Relaxed structures: TiNb2CN2

One point defect at a time was put into TiNb2CN2: N vacancy (next to 2 Nb and 4 Ti); Ti vacancy; N interstitial. The perfect cell has 30 atoms. Its lattice was held, and the atoms relaxed.

A neutral N vacancy (next to 2 Nb and 4 Ti) in TiNb2CN2 (I4mm), 30-atom cell, relaxed in PBE (VASP):
{"group": "I4", "cell": {"a": 6.956, "c": 13.164}, "sites": [["C", "2a", 0, 0, 0.4694], ["C", "8c", 0.1013, 0.2984, 0.9716], ["N", "2a", 0, 0, 0.7953], ["N", "8c", 0.1021, 0.2945, 0.2947], ["N", "8c", 0.1032, 0.301, 0.6346], ["Nb", "2a", 0, 0, 0.3041], ["Nb", "2a", 0, 0, 0.9595], ["Nb", "8c", 0.0941, 0.3048, 0.8041], ["Nb", "8c", 0.0993, 0.3027, 0.4667], ["Ti", "2a", 0, 0, 0.629], ["Ti", "8c", 0.1114, 0.3154, 0.1303]]}

A neutral Ti vacancy in TiNb2CN2 (I4mm), 30-atom cell, relaxed in PBE (VASP):
{"group": "I4", "cell": {"a": 6.956, "c": 13.164}, "sites": [["C", "2a", 0, 0, 0.0668], ["C", "8c", 0.0999, 0.2996, 0.5692], ["N", "2a", 0, 0, 0.3965], ["N", "2a", 0, 0, 0.7345], ["N", "8c", 0.0978, 0.3008, 0.896], ["N", "8c", 0.1034, 0.3161, 0.2351], ["Nb", "2a", 0, 0, 0.5718], ["Nb", "2a", 0, 0, 0.8972], ["Nb", "8c", 0.0972, 0.291, 0.4004], ["Nb", "8c", 0.0974, 0.2958, 0.0703], ["Ti", "8c", 0.1161, 0.3063, 0.7302]]}

A neutral N interstitial in TiNb2CN2 (I4mm), 30-atom cell, relaxed in PBE (VASP):
31
Lattice="-3.1107 -6.2214 0 6.2214 -3.1107 0 -1.5553 4.666 6.5822" pbc="T T T"
Nb -1.583 -4.731 0.043
Nb 1.607 -1.52 0.039
Nb 4.602 -4.597 0.065
C 4.655 -1.459 1.946
Nb -0.042 -6.112 2.1
Nb 3.133 -6.12 2.108
Nb 3.038 -3.134 2.144
C -1.612 -4.617 2.23
C 1.54 -4.644 2.205
Nb -0.004 -3.131 2.195
C -1.527 -1.561 2.23
C 1.585 -1.549 2.229
Nb 0.079 -0.039 2.189
N 4.66 -2.245 3.021
Ti 1.516 -4.636 4.304
N -0.015 -3.087 4.34
Ti -1.636 -1.601 4.31
Ti 1.622 -1.555 4.318
Ti 1.574 1.499 4.299
N -3.109 -3.069 4.377
N 0.172 -0.067 4.449
N 3.109 0.028 4.377
N 2.979 -3.199 4.454
Ti -1.539 1.872 4.624
N 1.52 -4.662 6.5
Nb 0.018 -3.006 6.469
N 1.621 -1.556 6.481
N -1.546 -1.51 6.465
N 1.545 1.608 6.484
Nb 0.044 -0.043 6.576
N -1.564 1.564 6.57
